Relaxed structures: HfTiSi4

Films of HfTiSi4 with (001) faces were cut to different thicknesses. Each has the bulk's composition, and bare surfaces. Indices refer to the conventional cell of the ordered crystal (P2/c). The in-plane lattice was held at the bulk's, and all atoms relaxed.

The (001) surface of HfTiSi4 (P2/c), 4.2 Å film, relaxed in PBEsol (Quantum ESPRESSO):
12
Lattice="4.8438 0 0 0 8.6881 0 0 0 16.4836" pbc="T T F"
Si 4.193 5.972 6.754
Si 1.773 6.915 6.772
Hf 0.685 0.721 7.055
Ti 3.091 3.666 7.172
Si 0.633 3.338 7.87
Si 3.088 1.105 7.969
Si 4.119 7.583 8.514
Si 1.73 5.35 8.614
Ti 4.116 5.022 9.311
Hf 1.678 7.967 9.429
Si 0.59 1.774 9.712
Si 3.014 2.716 9.73

The (001) surface of HfTiSi4 (P2/c), 6.3 Å film, relaxed in PBEsol (Quantum ESPRESSO):
18
Lattice="4.8438 0 0 0 8.6881 0 0 0 18.5956" pbc="T T F"
Si 1.267 7.363 6.375
Si 4.456 5.3 6.649
Hf 0.722 1.121 7.416
Si 2.164 5.55 7.671
Ti 3.271 3.29 7.845
Si 4.255 7.514 7.937
Si 0.831 3.654 8.166
Si 3.137 0.884 8.356
Ti 4.194 5.474 9.298
Hf 1.772 7.549 9.298
Si 0.407 0.884 10.24
Si 2.714 3.654 10.43
Si 4.133 7.514 10.659
Ti 0.274 3.29 10.75
Si 1.381 5.55 10.925
Hf 2.823 1.121 11.18
Si 3.932 5.3 11.947
Si 2.278 7.363 12.221

The (001) surface of HfTiSi4 (P2/c), 8.4 Å film, relaxed in PBEsol (Quantum ESPRESSO):
24
Lattice="4.8438 0 0 0 8.6881 0 0 0 20.7077" pbc="T T F"
Si 1.188 7.214 6.503
Si 4.371 5.338 6.766
Hf 0.604 1.044 7.136
Ti 3.041 3.295 7.249
Si 1.89 5.374 7.971
Si 4.166 7.571 8.051
Si 3.029 1.102 8.443
Si 0.587 3.335 8.427
Hf 1.785 7.596 9.342
Ti 4.216 5.413 9.417
Si 0.453 1.118 9.9
Si 2.911 3.288 9.894
Si 1.815 5.4 10.814
Si 4.273 7.57 10.808
Ti 0.51 3.275 11.291
Hf 2.941 1.093 11.365
Si 4.139 5.353 12.28
Si 1.696 7.587 12.265
Si 0.56 1.117 12.657
Si 2.835 3.314 12.737
Ti 1.685 5.393 13.458
Hf 4.122 7.645 13.572
Si 0.355 3.35 13.942
Si 3.538 1.474 14.205
